Relaxed structures: LaSc2RuO6

In LaSc2RuO6, one O atom in 24 (3-fold site) was replaced by N or P. All runs used one cell of 40 atoms, in which the atoms and the lattice relaxed.

N substituting for O (3-fold site) in LaSc2RuO6 (R3), 1 in 24, spin-polarized, relaxed in PBEsol:
40
Lattice="5.443 3.1337 -4.8091 5.4413 -3.136 4.8056 0.0029 -6.3091 -4.8332" pbc="T T T"
Ru 2.729 -4.716 -6.886
Ru 8.159 -4.735 -6.891
Ru 5.451 -0.045 -6.872
Sc 5.445 -3.168 -6.616
O 4.25 -4.477 -5.557
O 7.173 -3.556 -5.549
O 4.954 -1.492 -5.516
Sc 2.728 -4.74 -3.998
Sc 8.155 -4.706 -3.986
Sc 5.443 -0.043 -3.947
O 3.703 -6.285 -3.078
O 9.155 -6.259 -3.071
O 0.904 -4.811 -3.056
O 6.344 -4.801 -3.072
O 6.434 -1.558 -3.063
N 3.688 -3.16 -2.993
O 8.999 -3.13 -3.042
O 3.644 -0.08 -3.021
O 6.272 1.609 -3.042
Ru 5.35 -3.186 -2.116
Sc 5.458 -6.315 -1.866
Sc 8.16 -1.578 -1.861
Sc 2.701 -1.561 -1.841
O 4.236 -7.569 -0.757
O 7.175 -6.696 -0.757
O 2.187 0.142 -0.753
O 5.005 -4.612 -0.738
O 1.464 -2.815 -0.724
O 6.91 -2.777 -0.723
O 4.375 -2.035 -0.699
O 9.853 -2.038 -0.743
O 7.704 0.128 -0.735
La 2.75 -4.671 -0.32
La 8.134 -4.659 -0.29
La 5.454 -0.063 -0.282
Sc 5.448 -3.143 0.871
O 6.479 -4.672 1.695
O 3.62 -3.275 1.731
O 6.25 -1.488 1.727
La 5.401 -3.168 4.595

P substituting for O (3-fold site) in LaSc2RuO6 (R3), 1 in 24, spin-polarized, relaxed in PBEsol:
40
Lattice="5.4289 3.0084 -4.8205 5.5084 -3.0718 4.8697 0.0158 -6.4518 -5.0911" pbc="T T T"
Ru 2.666 -5.003 -7.183
Ru 8.165 -4.94 -6.972
Ru 5.437 -0.259 -7.017
Sc 5.343 -3.395 -6.818
O 4.167 -4.872 -5.879
O 4.84 -1.665 -5.731
O 6.976 -3.932 -5.606
Sc 2.581 -5.222 -4.442
Sc 8.164 -4.81 -4.062
Sc 5.483 -0.213 -4.139
P 3.905 -3.279 -3.411
O 9.2 -6.379 -3.192
O 0.98 -5.014 -3.157
O 3.671 -6.267 -3.12
O 9.106 -3.232 -3.132
O 3.72 -0.084 -3.006
O 6.504 -1.47 -2.917
O 6.211 1.396 -2.938
O 6.692 -4.734 -2.751
Sc 5.554 -6.384 -2.176
Ru 5.547 -3.166 -1.996
Sc 8.359 -1.671 -1.993
Sc 2.647 -1.542 -1.854
La 2.863 -4.981 -1.07
O 7.151 -6.909 -0.966
O 4.185 -7.39 -0.871
O 1.56 -3.062 -0.894
La 5.712 -0.161 -0.875
O 10.005 -2.129 -0.809
O 1.868 -0.003 -0.839
O 5.137 -4.652 -0.73
O 4.362 -2.048 -0.669
O 7.047 -2.661 -0.613
La 7.946 -4.778 -0.486
O 7.972 0.015 -0.522
La 10.545 -0.026 -0.154
Sc 5.49 -3.067 0.891
O 6.524 -4.712 1.677
O 6.333 -1.388 1.735
O 3.911 -2.979 2.125
